Relaxed structures: SrCaFeTaO6

In SrCaFeTaO6, every Fe atom was replaced by Al or Ru. Each began in the structure of SrCaFeTaO6, and the atoms and the lattice relaxed within its symmetry.

SrCaAlTaO6 (F-43m), held on the lattice of SrCaFeTaO6, relaxed in PBEsol (VASP):
{"group": "F-43m", "cell": {"a": 7.87}, "sites": [["Al", "4a", 0, 0, 0], ["Ca", "4d", 0.25, 0.25, 0.75], ["O", "24f", 0, 0, 0.2462], ["Sr", "4c", 0.25, 0.25, 0.25], ["Ta", "4b", 0, 0, 0.5]]}
